Relaxed structures: Cr3Rh4

Biaxial strain was applied to Cr3Rh4 in the (001) plane. Positive strain is tensile. The atoms and the rest of the lattice relaxed, so that the only stress is the imposed one.

Cr3Rh4 (I4/mmm), relaxed in PBEsol (VASP):
{"group": "I4/mmm", "cell": {"a": 2.626, "c": 25.618}, "sites": [["Cr", "2a", 0, 0, 0], ["Cr", "4e", 0, 0, 0.2852], ["Rh", "4e", 0, 0, 0.1477], ["Rh", "4e", 0, 0, 0.4325]]}

Cr3Rh4 (I4/mmm), -3% biaxial strain in the (001) plane, relaxed in r2SCAN (VASP):
{"group": "I4/mmm", "cell": {"a": 2.559, "c": 26.557}, "sites": [["Cr", "2a", 0, 0, 0], ["Cr", "4e", 0, 0, 0.2849], ["Rh", "4e", 0, 0, 0.1475], ["Rh", "4e", 0, 0, 0.4324]]}

Cr3Rh4 (I4/mmm), -3% biaxial strain in the (001) plane, relaxed in PBEsol (VASP):
{"group": "I4/mmm", "cell": {"a": 2.547, "c": 26.399}, "sites": [["Cr", "2a", 0, 0, 0], ["Cr", "4e", 0, 0, 0.285], ["Rh", "4e", 0, 0, 0.1472], ["Rh", "4e", 0, 0, 0.4321]]}

Cr3Rh4 (I4/mmm), -1.5% biaxial strain in the (001) plane, relaxed in r2SCAN (VASP):
{"group": "I4/mmm", "cell": {"a": 2.599, "c": 26.142}, "sites": [["Cr", "2a", 0, 0, 0], ["Cr", "4e", 0, 0, 0.2851], ["Rh", "4e", 0, 0, 0.1477], ["Rh", "4e", 0, 0, 0.4326]]}

Cr3Rh4 (I4/mmm), -1.5% biaxial strain in the (001) plane, relaxed in PBEsol (VASP):
{"group": "I4/mmm", "cell": {"a": 2.587, "c": 25.992}, "sites": [["Cr", "2a", 0, 0, 0], ["Cr", "4e", 0, 0, 0.2852], ["Rh", "4e", 0, 0, 0.1474], ["Rh", "4e", 0, 0, 0.4324]]}

Cr3Rh4 (I4/mmm), +1.5% biaxial strain in the (001) plane, relaxed in r2SCAN (VASP):
{"group": "I4/mmm", "cell": {"a": 2.678, "c": 25.38}, "sites": [["Cr", "2a", 0, 0, 0], ["Cr", "4e", 0, 0, 0.2851], ["Rh", "4e", 0, 0, 0.1486], ["Rh", "4e", 0, 0, 0.4328]]}

Cr3Rh4 (I4/mmm), +1.5% biaxial strain in the (001) plane, relaxed in PBEsol (VASP):
{"group": "I4/mmm", "cell": {"a": 2.665, "c": 25.237}, "sites": [["Cr", "2a", 0, 0, 0], ["Cr", "4e", 0, 0, 0.2852], ["Rh", "4e", 0, 0, 0.1483], ["Rh", "4e", 0, 0, 0.4325]]}

Cr3Rh4 (I4/mmm), +3% biaxial strain in the (001) plane, relaxed in r2SCAN (VASP):
{"group": "I4/mmm", "cell": {"a": 2.718, "c": 24.97}, "sites": [["Cr", "2a", 0, 0, 0], ["Cr", "4e", 0, 0, 0.2848], ["Rh", "4e", 0, 0, 0.1495], ["Rh", "4e", 0, 0, 0.4327]]}

Cr3Rh4 (I4/mmm), +3% biaxial strain in the (001) plane, relaxed in PBEsol (VASP):
{"group": "I4/mmm", "cell": {"a": 2.705, "c": 24.85}, "sites": [["Cr", "2a", 0, 0, 0], ["Cr", "4e", 0, 0, 0.285], ["Rh", "4e", 0, 0, 0.149], ["Rh", "4e", 0, 0, 0.4325]]}

Cr3Rh4 (I4/mmm), +3% biaxial strain in the (001) plane, other dimensions held, relaxed in r2SCAN (VASP):
{"group": "I4/mmm", "cell": {"a": 2.718, "c": 25.763}, "sites": [["Cr", "2a", 0, 0, 0], ["Cr", "4e", 0, 0, 0.2854], ["Rh", "4e", 0, 0, 0.149], ["Rh", "4e", 0, 0, 0.4333]]}

Cr3Rh4 (I4/mmm), +3% biaxial strain in the (001) plane, other dimensions held, relaxed in PBEsol (VASP):
{"group": "I4/mmm", "cell": {"a": 2.705, "c": 25.618}, "sites": [["Cr", "2a", 0, 0, 0], ["Cr", "4e", 0, 0, 0.2855], ["Rh", "4e", 0, 0, 0.1486], ["Rh", "4e", 0, 0, 0.4329]]}
